Orthorhombic Bi4S4Br2ICl from first principles

Bi4S4Br2ICl was derived from Sc2S2BrI (Pmm2) by replacing Sc by Lu, then replacing Lu by Bi, then replacing 50% of the I by Cl in an ordered pattern.

We optimised the atoms and lattice with plane-wave HSE06+D3 in VASP, keeping the symmetry. For comparison we relaxed it with r2SCAN+D3(BJ) (our DFT code), r2SCAN+D4+SOC (our DFT code) and the machine-learned potential SevenNet-l3i5+D3(BJ).

Computing times, on virtual CPUs of a shared AMD EPYC server
Method | k-points | One run
HSE06+D3 (VASP) | 2×2×2 | not given
r2SCAN+D3(BJ) (our DFT code) | 4×4×4 | 1.8 min on 1 CPU
SCAN+rVV10 (VASP) | 4×4×4 | not given
r2SCAN+D4+SOC (our DFT code) | 4×4×4 | 2.2 min on 2 CPUs
DD-r2SCANH (our DFT code) | 2×2×2 | 94 s on 1 CPU
SevenNet-l3i5+D3(BJ) | n/a | under 1 s on 1 CPU
One run is the wall time to compute the 12-atom cell from scratch, at fixed geometry with those k-points, plus any analysis of its bands, orbitals and charges, which differs between methods. One run of DD-r2SCANH (our DFT code) leaves out the run for its permittivity. Semilocal runs correct the energies, forces and stresses of HSE06+D3 (VASP) for a coarse k-mesh, and a single run's time leaves them out.

The formation energy's elemental references include the Br2 molecule, the I2 molecule and the S8 molecule. HSE06+D3 (VASP): In tests on layered crystals, this functional mostly had a layer's own lattice within 1%, but put the layers 2 to 3% too far apart. The HSE06+D3 k-mesh is coarse, which can put its gap about 0.1 eV off.

Property | HSE06+D3 | r2SCAN+D3(BJ) | r2SCAN+D4+SOC | SevenNet-l3i5+D3(BJ)
Band gap (eV) | 2.24 | 1.71 | 1.09 | n/a
Formation energy (eV/atom) | n/a | −0.714 | −0.592 | −0.682
Volume per atom (Å³) | 32.59 | 31.53 | 31.94 | 30.67
Harmonic-mean electron mass (m_e) | n/a | 0.201 | n/a | n/a
Harmonic-mean hole mass (m_e) | n/a | 0.57 | n/a | n/a

In HSE06+D3 the conduction edge is mainly Bi p.

At 0 K, HSE06+D3 finds it unstable, with imaginary vibration at the zone centre (down to 48i cm⁻¹).

The crystal is orthorhombic, Fmm2 (No. 42), with a = 8.251 Å, b = 11.038 Å, c = 17.179 Å. Its sites are S 4a (0, 0, 0.7328), 4a (0, 0, 0.2289), 8b (1/4, 1/4, 0.1487); Bi 8c (0, 0.2499, 0.2581), 8d (0.252, 0, 0.1213); Br 8b (1/4, 1/4, 0.3764); Cl 4a (0, 0, 0.5132); I 4a (0, 0, 0.9900).